Relaxed structures: RuCuAl4

One point defect at a time was put into RuCuAl4: Cu-on-Al antisite; Ru-on-Cu antisite; Ru vacancy. The perfect cell has 24 atoms. Its lattice was held, and the atoms relaxed.

RuCuAl4 (P4/mmm), relaxed in PBE (VASP):
{"group": "P4/mmm", "cell": {"a": 4.313, "c": 5.432}, "sites": [["Al", "4i", 0, 0.5, 0.2546], ["Cu", "1a", 0, 0, 0], ["Ru", "1b", 0, 0, 0.5]]}

A neutral Cu-on-Al antisite in RuCuAl4 (P4/mmm), 24-atom cell, relaxed in PBE (VASP):
24
Lattice="4.3126 4.3126 5.4318 -4.3126 4.3126 -5.4318 -4.3126 -4.3126 5.4318" pbc="T T T"
Al -2.156 4.313 -1.533
Al -4.359 2.15 -1.38
Cu -4.259 0 0.013
Cu -0.054 0 0.013
Cu -4.261 4.313 0.015
Cu -0.051 4.313 0.015
Cu -6.469 0 1.246
Al -2.156 0 1.409
Al -4.564 2.115 1.389
Al 0.251 2.115 1.389
Al -2.156 4.313 1.407
Al 0.251 6.51 1.389
Ru 0.007 4.313 2.71
Ru -4.272 0 2.756
Ru -0.04 0 2.756
Al -4.266 -2.163 4.052
Al -2.156 0 4.077
Al -4.266 2.163 4.052
Al -0.047 2.163 4.052
Al -2.156 4.313 4.104
Al 2.156 4.313 4.052
Al -2.156 0 6.802
Al -0.251 2.198 6.821
Ru -0.007 0 8.142

A neutral Ru-on-Cu antisite in RuCuAl4 (P4/mmm), 24-atom cell, relaxed in PBE (VASP):
{"group": "I4/mmm", "cell": {"a": 8.625, "c": 10.864}, "sites": [["Al", "16n", 0, 0.2453, 0.1274], ["Al", "16n", 0, 0.2513, 0.374], ["Cu", "2b", 0, 0, 0.5], ["Cu", "4c", 0, 0.5, 0], ["Ru", "2a", 0, 0, 0], ["Ru", "4d", 0, 0.5, 0.25], ["Ru", "4e", 0, 0, 0.2606]]}

A neutral Ru vacancy in RuCuAl4 (P4/mmm), 24-atom cell, relaxed in PBE (VASP):
{"group": "I4/mmm", "cell": {"a": 8.625, "c": 10.864}, "sites": [["Al", "16n", 0, 0.2431, 0.1214], ["Al", "16n", 0, 0.2498, 0.376], ["Cu", "4d", 0, 0.5, 0.25], ["Cu", "4e", 0, 0, 0.2457], ["Ru", "2b", 0, 0, 0.5], ["Ru", "4c", 0, 0.5, 0]]}
